Relaxed structures: YCo2AlC

Films of YCo2AlC with (100) faces were cut to different thicknesses. Each has the bulk's composition, and bare surfaces. Indices refer to the conventional cell of the ordered crystal (Cmcm). The in-plane lattice was held at the bulk's, and all atoms relaxed.

YCo2AlC (Cmcm), relaxed in PBEsol:
{"group": "Cmcm", "cell": {"a": 3.781, "b": 10.487, "c": 6.741}, "sites": [["Al", "4c", 0, 0.2729, 0.25], ["C", "4a", 0, 0, 0], ["Co", "8f", 0, 0.1607, 0.5599], ["Y", "4c", 0, 0.4472, 0.75]]}

YCo2AlC (Cmcm), relaxed in r2SCAN+rVV10:
{"group": "Cmcm", "cell": {"a": 3.799, "b": 10.508, "c": 6.756}, "sites": [["Al", "4c", 0, 0.2739, 0.25], ["C", "4a", 0, 0, 0], ["Co", "8f", 0, 0.1604, 0.5596], ["Y", "4c", 0, 0.4459, 0.75]]}

The (100) surface of YCo2AlC (Cmcm), 3.8 Å film, relaxed in r2SCAN:
20
Lattice="10.5362 0 0 0 6.7743 0 0 0 14.8903" pbc="T T F"
Al 2.616 1.694 6.149
Al 7.92 5.081 6.149
Y 9.838 1.694 6.551
Y 0.698 5.081 6.551
C 5.268 0 6.686
C 5.268 3.387 6.686
Co 6.896 0.445 6.943
Co 6.896 2.942 6.943
Co 3.64 3.832 6.943
Co 3.64 6.329 6.943
Co 1.628 0.445 7.947
Co 1.628 2.942 7.947
Co 8.908 3.832 7.947
Co 8.908 6.329 7.947
C 0 0 8.204
C 0 3.387 8.204
Y 4.57 1.694 8.339
Y 5.966 5.081 8.339
Al 7.884 1.694 8.741
Al 2.652 5.081 8.741

The (100) surface of YCo2AlC (Cmcm), 3.8 Å film, relaxed in PBEsol:
20
Lattice="10.4876 0 0 0 6.7414 0 0 0 14.8903" pbc="T T F"
Al 2.637 1.685 6.141
Al 7.851 5.056 6.141
Y 9.805 1.685 6.574
Y 0.682 5.056 6.574
C 5.244 0 6.663
C 5.244 3.371 6.663
Co 6.87 0.455 6.941
Co 6.87 2.915 6.941
Co 3.618 3.826 6.941
Co 3.618 6.286 6.941
Co 1.626 0.455 7.95
Co 1.626 2.915 7.95
Co 8.861 3.826 7.95
Co 8.861 6.286 7.95
C 0 0 8.227
C 0 3.371 8.227
Y 4.561 1.685 8.316
Y 5.926 5.056 8.316
Al 7.88 1.685 8.749
Al 2.607 5.056 8.749

The (100) surface of YCo2AlC (Cmcm), 3.8 Å film, relaxed in r2SCAN+rVV10:
20
Lattice="10.508 0 0 0 6.7562 0 0 0 14.8903" pbc="T T F"
Al 2.612 1.689 6.141
Al 7.896 5.067 6.141
Y 9.808 1.689 6.546
Y 0.7 5.067 6.546
C 5.254 0 6.685
C 5.254 3.378 6.685
Co 6.881 0.448 6.945
Co 6.881 2.93 6.945
Co 3.627 3.826 6.945
Co 3.627 6.308 6.945
Co 1.627 0.448 7.946
Co 1.627 2.93 7.946
Co 8.881 3.826 7.946
Co 8.881 6.308 7.946
C 0 0 8.205
C 0 3.378 8.205
Y 4.554 1.689 8.345
Y 5.954 5.067 8.345
Al 7.866 1.689 8.75
Al 2.642 5.067 8.75

The (100) surface of YCo2AlC (Cmcm), 5.7 Å film, relaxed in r2SCAN:
30
Lattice="10.5362 0 0 0 6.7743 0 0 0 16.7805" pbc="T T F"
Al 2.437 1.694 6.418
Al 8.099 5.081 6.418
C 5.268 0 6.503
C 5.268 3.387 6.503
Co 6.909 0.423 6.567
Y 9.887 1.694 6.649
Co 6.909 2.965 6.567
Co 3.627 3.81 6.567
Y 0.65 5.081 6.649
Co 3.627 6.352 6.567
C 0 0 8.39
Co 1.707 0.392 8.39
Y 4.678 1.694 8.39
Al 7.586 1.694 8.39
Co 1.707 2.996 8.39
C 0 3.387 8.39
Co 8.829 3.779 8.39
Al 2.95 5.081 8.39
Y 5.858 5.081 8.39
Co 8.829 6.383 8.39
Y 9.887 1.694 10.131
Y 0.65 5.081 10.131
Co 6.909 0.423 10.213
Co 6.909 2.965 10.213
Co 3.627 3.81 10.213
Co 3.627 6.352 10.213
C 5.268 0 10.277
C 5.268 3.387 10.277
Al 2.437 1.694 10.362
Al 8.099 5.081 10.362

The (100) surface of YCo2AlC (Cmcm), 5.7 Å film, relaxed in PBEsol:
30
Lattice="10.4876 0 0 0 6.7414 0 0 0 16.7805" pbc="T T F"
Al 2.448 1.685 6.418
Al 8.04 5.056 6.418
C 5.244 0 6.512
C 5.244 3.371 6.512
Co 6.888 0.429 6.575
Co 6.888 2.941 6.575
Co 3.6 3.8 6.575
Co 3.6 6.312 6.575
Y 9.856 1.685 6.669
Y 0.632 5.056 6.669
C 0 0 8.39
Co 1.71 0.397 8.39
Y 4.668 1.685 8.39
Al 7.56 1.685 8.39
Co 1.71 2.974 8.39
C 0 3.371 8.39
Co 8.778 3.767 8.39
Al 2.928 5.056 8.39
Y 5.819 5.056 8.39
Co 8.778 6.345 8.39
Y 9.856 1.685 10.112
Y 0.632 5.056 10.112
Co 6.888 0.429 10.206
Co 6.888 2.941 10.206
Co 3.6 3.8 10.206
Co 3.6 6.312 10.206
C 5.244 0 10.269
C 5.244 3.371 10.269
Al 2.448 1.685 10.362
Al 8.04 5.056 10.362

The (100) surface of YCo2AlC (Cmcm), 5.7 Å film, relaxed in r2SCAN+rVV10:
30
Lattice="10.508 0 0 0 6.7562 0 0 0 16.7805" pbc="T T F"
Al 2.432 1.689 6.414
Al 8.076 5.067 6.414
C 5.254 0 6.505
C 5.254 3.378 6.505
Co 6.895 0.426 6.566
Y 9.857 1.689 6.646
Co 6.895 2.953 6.566
Co 3.613 3.804 6.566
Y 0.651 5.067 6.646
Co 3.613 6.331 6.566
C 0 0 8.39
Co 1.706 0.393 8.39
Y 4.663 1.689 8.39
Al 7.565 1.689 8.39
Co 1.706 2.985 8.39
C 0 3.378 8.39
Co 8.802 3.771 8.39
Al 2.943 5.067 8.39
Y 5.845 5.067 8.39
Co 8.802 6.363 8.39
Y 9.857 1.689 10.134
Y 0.651 5.067 10.134
Co 6.895 0.426 10.215
Co 6.895 2.953 10.215
Co 3.613 3.804 10.215
Co 3.613 6.331 10.215
C 5.254 0 10.275
C 5.254 3.378 10.275
Al 2.432 1.689 10.367
Al 8.076 5.067 10.367

The (100) surface of YCo2AlC (Cmcm), 7.6 Å film, relaxed in r2SCAN:
40
Lattice="10.5362 0 0 0 6.7743 0 0 0 18.6708" pbc="T T F"
Al 2.505 1.694 6.356
Al 8.031 5.081 6.356
C 5.268 0 6.54
C 5.268 3.387 6.54
Co 6.902 0.458 6.632
Y 9.859 1.694 6.611
Co 6.902 2.929 6.632
Co 3.634 3.845 6.632
Y 0.678 5.081 6.611
Co 3.634 6.316 6.632
C 0 0 8.297
Co 1.695 0.386 8.253
Co 1.695 3.001 8.253
C 0 3.387 8.297
Co 8.841 3.773 8.253
Co 8.841 6.388 8.253
Y 4.701 1.694 8.389
Y 5.835 5.081 8.389
Al 7.622 1.694 8.522
Al 2.914 5.081 8.522
Al 2.354 1.694 10.149
Al 8.183 5.081 10.149
Y 9.969 1.694 10.281
Y 0.567 5.081 10.281
C 5.268 0 10.374
Co 6.963 0.386 10.418
Co 6.963 3.001 10.418
C 5.268 3.387 10.374
Co 3.573 3.773 10.418
Co 3.573 6.388 10.418
Co 1.634 0.458 12.039
Co 1.634 2.929 12.039
Co 8.902 3.845 12.039
Co 8.902 6.316 12.039
C 0 0 12.131
Y 4.59 1.694 12.06
C 0 3.387 12.131
Y 5.946 5.081 12.06
Al 7.773 1.694 12.315
Al 2.763 5.081 12.315

The (100) surface of YCo2AlC (Cmcm), 7.6 Å film, relaxed in PBEsol:
40
Lattice="10.4876 0 0 0 6.7414 0 0 0 18.6708" pbc="T T F"
Al 2.526 1.685 6.356
Al 7.962 5.056 6.356
C 5.244 0 6.553
Y 9.827 1.685 6.639
C 5.244 3.371 6.553
Y 0.661 5.056 6.639
Co 6.88 0.467 6.656
Co 6.88 2.903 6.656
Co 3.607 3.838 6.656
Co 3.607 6.274 6.656
Co 1.696 0.389 8.245
Co 1.696 2.982 8.245
Co 8.792 3.759 8.245
Co 8.792 6.353 8.245
C 0 0 8.306
C 0 3.371 8.306
Y 4.696 1.685 8.391
Y 5.792 5.056 8.391
Al 7.599 1.685 8.545
Al 2.889 5.056 8.545
Al 2.355 1.685 10.126
Al 8.133 5.056 10.126
Y 9.94 1.685 10.279
Y 0.548 5.056 10.279
C 5.244 0 10.365
Co 6.939 0.389 10.425
Co 6.939 2.982 10.425
C 5.244 3.371 10.365
Co 3.548 3.759 10.425
Co 3.548 6.353 10.425
Co 1.636 0.467 12.015
Y 4.583 1.685 12.032
Co 1.636 2.903 12.015
Co 8.851 3.838 12.015
Y 5.904 5.056 12.032
Co 8.851 6.274 12.015
C 0 0 12.118
C 0 3.371 12.118
Al 7.77 1.685 12.314
Al 2.718 5.056 12.314

The (100) surface of YCo2AlC (Cmcm), 7.6 Å film, relaxed in r2SCAN+rVV10:
40
Lattice="10.508 0 0 0 6.7562 0 0 0 18.6708" pbc="T T F"
Al 2.5 1.689 6.352
Al 8.008 5.067 6.352
C 5.254 0 6.543
C 5.254 3.378 6.543
Co 6.888 0.46 6.634
Y 9.829 1.689 6.607
Co 6.888 2.918 6.634
Co 3.62 3.838 6.634
Y 0.679 5.067 6.607
Co 3.62 6.296 6.634
C 0 0 8.297
Co 1.695 0.387 8.255
Co 1.695 2.991 8.255
C 0 3.378 8.297
Co 8.813 3.765 8.255
Co 8.813 6.369 8.255
Y 4.687 1.689 8.394
Y 5.821 5.067 8.394
Al 7.601 1.689 8.524
Al 2.907 5.067 8.524
Al 2.347 1.689 10.146
Al 8.161 5.067 10.146
Y 9.941 1.689 10.277
Y 0.567 5.067 10.277
C 5.254 0 10.373
Co 6.949 0.387 10.416
Co 6.949 2.991 10.416
C 5.254 3.378 10.373
Co 3.559 3.765 10.416
Co 3.559 6.369 10.416
Co 1.634 0.46 12.036
Co 1.634 2.918 12.036
Co 8.874 3.838 12.036
Co 8.874 6.296 12.036
C 0 0 12.128
Y 4.575 1.689 12.063
C 0 3.378 12.128
Y 5.933 5.067 12.063
Al 7.754 1.689 12.319
Al 2.754 5.067 12.319
